Relaxed structures: MgCoO2

Biaxial strain was applied to MgCoO2 in the (010) plane. Positive strain is tensile. Indices refer to the conventional cell of the ordered crystal (Pmn21). On the hexagonal axes of the simpler crystal in which Mg and Co aren't told apart, (010) is of the type {10-10}. The atoms and the rest of the lattice relaxed, so that the only stress is the imposed one.

MgCoO2 (Pmn21), spin-polarized, relaxed in PBEsol (Quantum ESPRESSO):
{"group": "Pmn2_1", "cell": {"a": 3.231, "b": 5.606, "c": 5.109}, "sites": [["Co", "2a", 0, 0.0751, 0.0071], ["Mg", "2a", 0, 0.42, 0.4973], ["O", "2a", 0, 0.0871, 0.6233], ["O", "2a", 0, 0.4131, 0.1117]]}

MgCoO2 (Pmn21), -1% biaxial strain in the (010) plane, spin-polarized, relaxed in PBEsol (Quantum ESPRESSO):
{"group": "Pmn2_1", "cell": {"a": 3.197, "b": 5.674, "c": 5.056}, "sites": [["Co", "2a", 0, 0.075, 0.0094], ["Mg", "2a", 0, 0.4198, 0.4981], ["O", "2a", 0, 0.091, 0.6225], ["O", "2a", 0, 0.4104, 0.1095]]}

MgCoO2 (Pmn21), +1% biaxial strain in the (010) plane, spin-polarized, relaxed in PBEsol (Quantum ESPRESSO):
{"group": "Pmn2_1", "cell": {"a": 3.262, "b": 5.541, "c": 5.159}, "sites": [["Co", "2a", 0, 0.0754, 0.0049], ["Mg", "2a", 0, 0.42, 0.4969], ["O", "2a", 0, 0.0831, 0.6238], ["O", "2a", 0, 0.4158, 0.1138]]}

MgCoO2 (Pmn21), +2% biaxial strain in the (010) plane, spin-polarized, relaxed in PBEsol (Quantum ESPRESSO):
{"group": "Pmn2_1", "cell": {"a": 3.294, "b": 5.472, "c": 5.21}, "sites": [["Co", "2a", 0, 0.0757, 0.0025], ["Mg", "2a", 0, 0.4201, 0.4966], ["O", "2a", 0, 0.0785, 0.6243], ["O", "2a", 0, 0.4187, 0.116]]}

MgCoO2 (Pmn21), +2% biaxial strain in the (010) plane, other dimensions held, spin-polarized, relaxed in PBEsol (Quantum ESPRESSO):
{"group": "Pmn2_1", "cell": {"a": 3.294, "b": 5.605, "c": 5.21}, "sites": [["Co", "2a", 0, 0.0769, 0.0041], ["Mg", "2a", 0, 0.4189, 0.4977], ["O", "2a", 0, 0.0814, 0.6233], ["O", "2a", 0, 0.4159, 0.1143]]}
